Relaxed structures: Sc2Ge2Te5

In Sc2Ge2Te5, one Te atom in 20 (next to 6 Ge) was replaced by S, As or Sb. All runs used one cell of 36 atoms, in which the atoms and the lattice relaxed.

Sc2Ge2Te5 (P-3m1), relaxed in LDA (CP2K):
{"group": "P-3m1", "cell": {"a": 4.098, "c": 16.792}, "sites": [["Ge", "2d", "1/3", "2/3", 0.1013], ["Sc", "2c", 0, 0, 0.3166], ["Te", "1a", 0, 0, 0], ["Te", "2d", "1/3", "2/3", 0.4057], ["Te", "2d", "1/3", "2/3", 0.795]]}

S substituting for Te (next to 6 Ge) in Sc2Ge2Te5 (P-3m1), 1 in 20, relaxed in r2SCAN+rVV10 (VASP):
{"group": "P-3m1", "cell": {"a": 8.296, "c": 17.012}, "sites": [["Ge", "2d", "1/3", "2/3", 0.1001], ["Ge", "6i", 0.1596, 0.3192, 0.9053], ["S", "1a", 0, 0, 0], ["Sc", "2c", 0, 0, 0.3148], ["Sc", "6i", 0.0031, 0.5016, 0.6878], ["Te", "2d", "1/3", "2/3", 0.3999], ["Te", "2d", "1/3", "2/3", 0.8054], ["Te", "3e", 0, 0.5, 0], ["Te", "6i", 0.1658, 0.3316, 0.2015], ["Te", "6i", 0.1675, 0.335, 0.5971]]}

S substituting for Te (next to 6 Ge) in Sc2Ge2Te5 (P-3m1), 1 in 20, relaxed in rev-vdW-DF2 (VASP):
{"group": "P-3m1", "cell": {"a": 8.293, "c": 16.982}, "sites": [["Ge", "2d", "1/3", "2/3", 0.1017], ["Ge", "6i", 0.1591, 0.3182, 0.9039], ["S", "1a", 0, 0, 0], ["Sc", "2c", 0, 0, 0.3171], ["Sc", "6i", 0.0038, 0.5019, 0.6855], ["Te", "2d", "1/3", "2/3", 0.4024], ["Te", "2d", "1/3", "2/3", 0.8029], ["Te", "3e", 0, 0.5, 0], ["Te", "6i", 0.1659, 0.3317, 0.2047], ["Te", "6i", 0.1675, 0.335, 0.5942]]}

S substituting for Te (next to 6 Ge) in Sc2Ge2Te5 (P-3m1), 1 in 20, relaxed in LDA (CP2K):
{"group": "P-3m1", "cell": {"a": 8.149, "c": 16.711}, "sites": [["Ge", "2d", "1/3", "2/3", 0.1014], ["Ge", "6i", 0.1589, 0.3178, 0.9043], ["S", "1a", 0, 0, 0], ["Sc", "2c", 0, 0, 0.3169], ["Sc", "6i", 0.0041, 0.5021, 0.6858], ["Te", "2d", "1/3", "2/3", 0.4025], ["Te", "2d", "1/3", "2/3", 0.8033], ["Te", "3e", 0, 0.5, 0], ["Te", "6i", 0.1658, 0.3315, 0.2042], ["Te", "6i", 0.1675, 0.335, 0.5939]]}

As substituting for Te (next to 6 Ge) in Sc2Ge2Te5 (P-3m1), 1 in 20, relaxed in r2SCAN+rVV10 (VASP):
{"group": "P-3m1", "cell": {"a": 8.27, "c": 17.052}, "sites": [["As", "1a", 0, 0, 0], ["Ge", "2d", "1/3", "2/3", 0.1005], ["Ge", "6i", 0.1563, 0.3126, 0.9069], ["Sc", "2c", 0, 0, 0.3154], ["Sc", "6i", 0.0067, 0.5034, 0.6879], ["Te", "2d", "1/3", "2/3", 0.3982], ["Te", "2d", "1/3", "2/3", 0.8004], ["Te", "3e", 0, 0.5, 0], ["Te", "6i", 0.1656, 0.3312, 0.2017], ["Te", "6i", 0.1669, 0.3338, 0.5961]]}

As substituting for Te (next to 6 Ge) in Sc2Ge2Te5 (P-3m1), 1 in 20, relaxed in rev-vdW-DF2 (VASP):
{"group": "P-3m1", "cell": {"a": 8.276, "c": 17.01}, "sites": [["As", "1a", 0, 0, 0], ["Ge", "2d", "1/3", "2/3", 0.1024], ["Ge", "6i", 0.1565, 0.3129, 0.9053], ["Sc", "2c", 0, 0, 0.3177], ["Sc", "6i", 0.0069, 0.5034, 0.6856], ["Te", "2d", "1/3", "2/3", 0.4011], ["Te", "2d", "1/3", "2/3", 0.7979], ["Te", "3e", 0, 0.5, 0], ["Te", "6i", 0.1657, 0.3313, 0.2052], ["Te", "6i", 0.167, 0.334, 0.5932]]}

As substituting for Te (next to 6 Ge) in Sc2Ge2Te5 (P-3m1), 1 in 20, relaxed in LDA (CP2K):
{"group": "P-3m1", "cell": {"a": 8.129, "c": 16.744}, "sites": [["As", "1a", 0, 0, 0], ["Ge", "2d", "1/3", "2/3", 0.102], ["Ge", "6i", 0.1563, 0.3127, 0.9056], ["Sc", "2c", 0, 0, 0.3176], ["Sc", "6i", 0.0071, 0.5036, 0.6857], ["Te", "2d", "1/3", "2/3", 0.4013], ["Te", "2d", "1/3", "2/3", 0.7987], ["Te", "3e", 0, 0.5, 0], ["Te", "6i", 0.1656, 0.3311, 0.2048], ["Te", "6i", 0.167, 0.334, 0.5928]]}

Sb substituting for Te (next to 6 Ge) in Sc2Ge2Te5 (P-3m1), 1 in 20, relaxed in r2SCAN+rVV10 (VASP):
{"group": "P-3m1", "cell": {"a": 8.298, "c": 17.118}, "sites": [["Ge", "2d", "1/3", "2/3", 0.1007], ["Ge", "6i", 0.1623, 0.3247, 0.9033], ["Sb", "1a", 0, 0, 0], ["Sc", "2c", 0, 0, 0.315], ["Sc", "6i", 0.0032, 0.5016, 0.6861], ["Te", "2d", "1/3", "2/3", 0.401], ["Te", "2d", "1/3", "2/3", 0.7958], ["Te", "3e", 0, 0.5, 0], ["Te", "6i", 0.1663, 0.3326, 0.2023], ["Te", "6i", 0.1664, 0.3327, 0.5964]]}

Sb substituting for Te (next to 6 Ge) in Sc2Ge2Te5 (P-3m1), 1 in 20, relaxed in LDA (CP2K):
{"group": "P-3m1", "cell": {"a": 8.158, "c": 16.81}, "sites": [["Ge", "2d", "1/3", "2/3", 0.102], ["Ge", "6i", 0.1623, 0.3247, 0.9018], ["Sb", "1a", 0, 0, 0], ["Sc", "2c", 0, 0, 0.3172], ["Sc", "6i", 0.0033, 0.5017, 0.684], ["Te", "2d", "1/3", "2/3", 0.4041], ["Te", "2d", "1/3", "2/3", 0.7937], ["Te", "3e", 0, 0.5, 0], ["Te", "6i", 0.1662, 0.3325, 0.2053], ["Te", "6i", 0.1664, 0.3329, 0.5933]]}
